Crystal record: Mo3Mn20C6 (Fm-3m)

The starting structure is Materials Project mp-1193216.

VASP relaxed the atoms and the lattice in PBE, with PBE PAW potentials (C, Mn_pv, Mo_pv), a 520 eV cutoff, Gaussian smearing of 0.1 eV and 5×5×5 k-points along the computed cell's own vectors. The spins are collinear and spin–orbit coupling is left out, so no moment has an orbital part. An atom's moment is the part within a sphere round it, so the atoms' moments needn't add up to the cell's. In a test, such moments on V to Ni lay typically 0.2 to 0.4 μB from measured ordered moments.

Computing times, on virtual CPUs of a shared Intel Xeon server
Method | k-points | Work | Runs | Total CPU time
PBE (VASP) | 5×5×5 | 1 cell of 29 atoms, relaxed | 2 | 1.7 h
A total includes any relaxation, mostly from another method's geometry, and further runs for band edges, spin states, other properties or references, whose cells and meshes can differ.

The PBE formation energy is against the pure elements, each relaxed by the same method, and has no fitted corrections. In a test on known compounds, such values lay typically 0.05 eV per atom from measured enthalpies, and over 0.18 in one case of ten. It doesn't show whether the crystal is stable against other compounds.

Property | Method and value
Net spin moment of the 29-atom cell | PBE gives 15.40 μB
Formation energy | PBE gives −0.063 eV/atom
Volume | PBE gives 9.98 Å³ per atom

In PBE the state given has antiparallel spins that don't cancel, and no gap or one of under 0.1 eV. Its spins started with sizes of 4 μB on Mn. The crystal was relaxed from a start with parallel spins. No other order was tried, so the true one is left open. The relaxation kept the symmetry of the atoms and their starting spins. Any distortions of under 0.02 Å were then averaged out.

The crystal is cubic (Fm-3m). Its 29-atom cell in extended XYZ format, in Å:
29
Lattice="0 5.2504 5.2504 5.2504 0 5.2504 5.2504 5.2504 0" pbc="T T T"
C 5.25 5.25 7.627
C 5.25 2.874 5.25
C 2.874 5.25 5.25
C 5.25 5.25 2.874
C 5.25 7.627 5.25
C 7.627 5.25 5.25
Mn 4.032 4.032 6.468
Mn 4.032 6.468 4.032
Mn 6.468 4.032 4.032
Mn 6.468 6.468 6.468
Mn 6.468 6.468 4.032
Mn 6.468 4.032 6.468
Mn 4.032 6.468 6.468
Mn 4.032 4.032 4.032
Mn 1.79 1.79 0
Mn 1.79 5.25 3.46
Mn 5.25 1.79 3.46
Mn 1.79 3.46 5.25
Mn 1.79 0 1.79
Mn 5.25 3.46 1.79
Mn 3.46 1.79 5.25
Mn 3.46 5.25 1.79
Mn 0 1.79 1.79
Mn 3.46 3.46 0
Mn 3.46 0 3.46
Mn 0 3.46 3.46
Mo 0 0 0
Mo 7.876 7.876 7.876
Mo 2.625 2.625 2.625

Spin moments in μB, in the same order of atoms:
PBE: −0.06 −0.06 −0.06 −0.06 −0.06 −0.06 1.02 1.02 1.02 1.02 1.02 1.02 1.02 1.02 0.71 0.71 0.71 0.71 0.71 0.71 0.71 0.71 0.71 0.71 0.71 0.71 −0.06 −0.43 −0.43